Relaxed structures: Cs2CrS2

In Cs2CrS2, every Cr atom was replaced by Mn or Co. Each began in the structure of Cs2CrS2, and the atoms and the lattice relaxed within its symmetry.

Cs2CoS2 (Ibam), spin-polarized, relaxed in PBEsol (VASP):
{"group": "Ibam", "cell": {"a": 7.249, "b": 13.659, "c": 5.999}, "sites": [["Co", "4a", 0, 0, 0.25], ["Cs", "8j", 0.1692, 0.351, 0.5], ["S", "8j", 0.1638, 0.0895, 0.5]]}
